Relaxed structures: ZrSn2S6

In a sheet of ZrSn2S6, one Sn atom in 6 was replaced by In or Sb. All runs used one cell of 27 atoms, in which the atoms and the in-plane lattice relaxed.

In substituting for Sn in a sheet of ZrSn2S6, 1 in 6, relaxed in PBE (VASP):
27
Lattice="2.0484 -10.767 0 8.5535 7.2056 0 0 0 16.0258" pbc="T T F"
S 3.798 2.582 6.438
S 5.236 -4.566 6.459
S 4.559 -1.009 6.459
S 7.558 1.376 6.528
S 6.853 5.084 6.528
S 2.367 -6.993 6.617
S 1.667 -3.402 6.597
S 8.196 -2.16 6.571
S 0.999 0.195 6.617
Sn 7.366 -4.186 7.929
Sn 6.679 -0.579 7.929
In 5.989 2.999 7.859
Sn 4.574 -6.574 7.956
Sn 3.861 -2.984 7.962
Sn 3.206 0.616 7.956
Zr 1.739 -8.966 8.179
Zr 9.539 1.829 8.172
Zr 8.861 5.39 8.172
S 6.694 -6.142 9.406
S 6.021 -2.573 9.417
S 5.337 0.993 9.406
S 3.904 -8.555 9.515
S 3.221 -4.98 9.472
S 2.532 -1.363 9.472
S 9.531 -3.758 9.564
S 8.851 -0.183 9.564
S 8.266 3.432 9.605

Sb substituting for Sn in a sheet of ZrSn2S6, 1 in 6, spin-polarized, relaxed in PBE (VASP):
27
Lattice="2.0665 -10.8623 0 8.5082 7.2464 0 0 0 16.0258" pbc="T T F"
S 2.439 -7.069 6.533
S 1.761 -3.417 6.502
S 8.089 -2.213 6.543
S 1.05 0.229 6.533
S 7.412 1.396 6.531
S 6.719 5.044 6.531
S 5.26 -4.627 6.571
S 4.571 -1.006 6.571
S 3.869 2.612 6.581
Zr 1.058 -5.432 7.919
Zr 0.367 -1.8 7.919
Sn 4.537 -6.629 8.048
Sn 7.396 -4.211 8.023
Sn 3.875 -3.015 8.047
Zr 10.214 -1.809 8.04
Sn 6.711 -0.609 8.023
Sn 3.164 0.591 8.048
Sb 6.021 3.021 8.041
S 8.178 3.432 9.406
S 3.839 -8.649 9.506
S 6.671 -6.218 9.515
S 3.124 -5.018 9.491
S 9.558 -3.834 9.456
S 6.019 -2.607 9.511
S 2.441 -1.427 9.491
S 8.86 -0.166 9.456
S 5.3 0.991 9.515
